Relaxed structures: SrScAs

Films of SrScAs with (100) faces were cut to different thicknesses. Each has the bulk's composition, and bare surfaces. Indices refer to the conventional cell of the ordered crystal (P4/nmm). The in-plane lattice was held at the bulk's, and all atoms relaxed.

SrScAs (P4/nmm), relaxed in PBEsol:
{"group": "P4/nmm", "origin": 2, "cell": {"a": 4.244, "c": 9.32}, "sites": [["As", "2c", 0.25, 0.25, 0.1892], ["Sc", "2a", 0.25, 0.75, 0], ["Sr", "2c", 0.25, 0.25, 0.6791]]}

SrScAs (P4/nmm), relaxed in r2SCAN+D3(BJ)-ATM:
{"group": "P4/nmm", "origin": 2, "cell": {"a": 4.257, "c": 9.582}, "sites": [["As", "2c", 0.25, 0.25, 0.185], ["Sc", "2a", 0.25, 0.75, 0], ["Sr", "2c", 0.25, 0.25, 0.6831]]}

The (100) surface of SrScAs (P4/nmm), 6.4 Å film, relaxed in r2SCAN:
9
Lattice="4.2767 0 0 0 9.7633 0 0 0 17.2436" pbc="T T F"
Sc 2.138 0.127 6.192
As 0 1.649 6.538
Sr 0 6.616 6.674
Sc 0 -0.001 8.622
Sr 2.138 3.032 8.622
As 2.138 8.188 8.622
Sr 0 6.616 10.57
As 0 1.649 10.705
Sc 2.138 0.127 11.052

The (100) surface of SrScAs (P4/nmm), 6.4 Å film, relaxed in PBEsol:
9
Lattice="4.2437 0 0 0 9.3201 0 0 0 17.2436" pbc="T T F"
Sc 2.122 0.132 6.257
As 0 1.665 6.553
Sr 0 6.241 6.669
Sr 2.122 2.95 8.622
As 2.122 7.713 8.622
Sc 0 9.313 8.622
Sr 0 6.241 10.574
As 0 1.665 10.691
Sc 2.122 0.132 10.987

The (100) surface of SrScAs (P4/nmm), 6.4 Å film, relaxed in r2SCAN+D3(BJ)-ATM:
9
Lattice="4.2565 0 0 0 9.5823 0 0 0 17.2436" pbc="T T F"
Sc 2.128 0.13 6.195
As 0 1.663 6.541
Sr 0 6.445 6.67
Sc 0 0.003 8.622
Sr 2.128 3.005 8.622
As 2.128 8.001 8.622
Sr 0 6.445 10.574
As 0 1.663 10.703
Sc 2.128 0.13 11.048

The (100) surface of SrScAs (P4/nmm), 10.6 Å film, relaxed in r2SCAN:
15
Lattice="4.2767 0 0 0 9.7633 0 0 0 21.4873" pbc="T T F"
Sc 2.138 0.149 6.249
As 0 1.672 6.518
Sr 0 6.602 6.648
Sr 2.138 3.045 8.546
As 2.138 8.081 8.547
Sc 0 9.748 8.607
Sc 2.138 0.014 10.744
As 0 1.746 10.744
Sr 0 6.705 10.744
Sr 2.138 3.045 12.941
As 2.138 8.081 12.94
Sc 0 9.748 12.881
Sr 0 6.602 14.84
As 0 1.672 14.969
Sc 2.138 0.149 15.239

The (100) surface of SrScAs (P4/nmm), 10.6 Å film, relaxed in PBEsol:
15
Lattice="4.2437 0 0 0 9.3201 0 0 0 21.4873" pbc="T T F"
Sc 2.122 0.149 6.329
As 0 1.68 6.555
Sr 0 6.236 6.634
Sr 2.122 2.972 8.577
As 2.122 7.623 8.569
Sc 0 9.295 8.632
Sc 2.122 0.023 10.744
As 0 1.748 10.744
Sr 0 6.332 10.744
Sr 2.122 2.972 12.91
As 2.122 7.623 12.919
Sc 0 9.295 12.856
As 0 1.68 14.932
Sr 0 6.236 14.854
Sc 2.122 0.149 15.158

The (100) surface of SrScAs (P4/nmm), 10.6 Å film, relaxed in r2SCAN+D3(BJ)-ATM:
15
Lattice="4.2565 0 0 0 9.5823 0 0 0 21.4873" pbc="T T F"
Sc 2.128 0.16 6.26
As 0 1.695 6.535
Sr 0 6.435 6.636
Sr 2.128 3.02 8.571
As 2.128 7.889 8.551
Sc 0 9.562 8.608
Sc 2.128 0.009 10.744
As 0 1.741 10.744
Sr 0 6.544 10.744
Sr 2.128 3.02 12.916
As 2.128 7.889 12.936
Sc 0 9.562 12.88
Sr 0 6.435 14.851
As 0 1.695 14.952
Sc 2.128 0.16 15.227

The (100) surface of SrScAs (P4/nmm), 14.9 Å film, relaxed in r2SCAN:
21
Lattice="4.2767 0 0 0 9.7633 0 0 0 25.7309" pbc="T T F"
Sc 2.138 0.144 6.217
As 0 1.663 6.506
Sr 0 6.615 6.631
Sr 2.138 3.052 8.526
As 2.138 8.12 8.529
Sc 0 0.001 8.609
As 0 1.758 10.73
Sr 0 6.699 10.702
Sc 2.138 9.762 10.786
Sr 2.138 3.045 12.865
As 2.138 7.937 12.865
Sc 0 9.741 12.865
Sc 2.138 9.762 14.945
As 0 1.758 15.001
Sr 0 6.699 15.029
Sc 0 0.001 17.121
Sr 2.138 3.052 17.205
As 2.138 8.12 17.202
Sr 0 6.615 19.1
As 0 1.663 19.225
Sc 2.138 0.144 19.514

The (100) surface of SrScAs (P4/nmm), 14.9 Å film, relaxed in PBEsol:
21
Lattice="4.2437 0 0 0 9.3201 0 0 0 25.7309" pbc="T T F"
Sc 2.122 0.151 6.315
As 0 1.679 6.556
Sr 0 6.247 6.628
Sr 2.122 2.974 8.577
As 2.122 7.654 8.564
Sc 0 9.309 8.64
Sr 0 6.324 10.711
Sc 2.122 0.005 10.785
As 0 1.75 10.75
Sr 2.122 2.985 12.865
As 2.122 7.512 12.865
Sc 0 9.29 12.865
Sc 2.122 0.005 14.946
As 0 1.75 14.98
Sr 0 6.324 15.02
Sc 0 9.309 17.091
Sr 2.122 2.974 17.154
As 2.122 7.654 17.167
Sr 0 6.247 19.103
As 0 1.679 19.174
Sc 2.122 0.151 19.416

The (100) surface of SrScAs (P4/nmm), 14.9 Å film, relaxed in r2SCAN+D3(BJ)-ATM:
21
Lattice="4.2565 0 0 0 9.5823 0 0 0 25.7309" pbc="T T F"
Sc 2.128 0.159 6.238
As 0 1.69 6.532
Sr 0 6.449 6.625
As 2.128 7.932 8.539
Sc 0 0.001 8.621
Sr 2.128 3.026 8.562
As 0 1.758 10.744
Sr 0 6.537 10.699
Sc 2.128 9.577 10.794
Sr 2.128 3.02 12.865
As 2.128 7.739 12.865
Sc 0 9.545 12.865
Sc 2.128 9.577 14.937
As 0 1.758 14.987
Sr 0 6.537 15.032
Sc 0 0.001 17.11
Sr 2.128 3.026 17.169
As 2.128 7.932 17.192
Sr 0 6.449 19.106
As 0 1.69 19.199
Sc 2.128 0.159 19.493

The (100) surface of SrScAs (P4/nmm), 19.1 Å film, relaxed in r2SCAN:
27
Lattice="4.2767 0 0 0 9.7633 0 0 0 29.9746" pbc="T T F"
Sc 2.138 0.157 6.201
As 0 1.678 6.489
Sr 0 6.619 6.612
Sr 2.138 3.058 8.514
As 2.138 8.122 8.51
Sc 0 0.005 8.582
As 0 1.747 10.719
Sr 0 6.703 10.687
Sc 2.138 0.004 10.758
As 2.138 7.963 12.845
Sr 2.138 3.041 12.854
Sc 0 9.749 12.872
As 0 1.764 14.987
Sr 0 6.69 14.987
Sc 2.138 9.731 14.987
Sr 2.138 3.041 17.121
As 2.138 7.963 17.129
Sc 0 9.749 17.103
Sc 2.138 0.004 19.217
As 0 1.747 19.256
Sr 0 6.703 19.288
Sc 0 0.005 21.392
Sr 2.138 3.058 21.461
As 2.138 8.122 21.465
Sr 0 6.619 23.362
As 0 1.678 23.486
Sc 2.138 0.157 23.774

The (100) surface of SrScAs (P4/nmm), 19.1 Å film, relaxed in PBEsol:
27
Lattice="4.2437 0 0 0 9.3201 0 0 0 29.9746" pbc="T T F"
Sc 2.122 0.165 6.313
As 0 1.695 6.555
Sr 0 6.251 6.62
Sr 2.122 2.979 8.581
As 2.122 7.655 8.555
Sc 0 9.314 8.631
Sr 0 6.329 10.705
Sc 2.122 0.008 10.771
As 0 1.743 10.753
Sr 2.122 2.979 12.867
As 2.122 7.536 12.86
Sc 0 9.296 12.875
As 0 1.745 14.987
Sr 0 6.309 14.987
Sc 2.122 9.299 14.987
Sr 2.122 2.979 17.107
As 2.122 7.536 17.115
Sc 0 9.296 17.1
Sc 2.122 0.008 19.204
As 0 1.743 19.222
Sr 0 6.329 19.269
Sc 0 9.314 21.344
Sr 2.122 2.979 21.394
As 2.122 7.655 21.42
As 0 1.695 23.419
Sr 0 6.251 23.354
Sc 2.122 0.165 23.662

The (100) surface of SrScAs (P4/nmm), 19.1 Å film, relaxed in r2SCAN+D3(BJ)-ATM:
27
Lattice="4.2565 0 0 0 9.5823 0 0 0 29.9746" pbc="T T F"
Sc 2.128 0.174 6.23
As 0 1.706 6.525
Sr 0 6.456 6.615
As 2.128 7.936 8.528
Sc 0 0.007 8.602
Sr 2.128 3.035 8.561
As 0 1.746 10.741
Sr 0 6.542 10.692
Sc 2.128 0 10.775
Sr 2.128 3.017 12.864
As 2.128 7.768 12.852
Sc 0 9.557 12.883
As 0 1.765 14.987
Sr 0 6.523 14.987
Sc 2.128 9.547 14.987
Sr 2.128 3.017 17.11
As 2.128 7.768 17.122
Sc 0 9.557 17.092
Sc 2.128 0 19.2
As 0 1.746 19.233
Sr 0 6.542 19.283
Sc 0 0.007 21.372
Sr 2.128 3.035 21.414
As 2.128 7.936 21.446
Sr 0 6.456 23.359
As 0 1.706 23.45
Sc 2.128 0.174 23.745
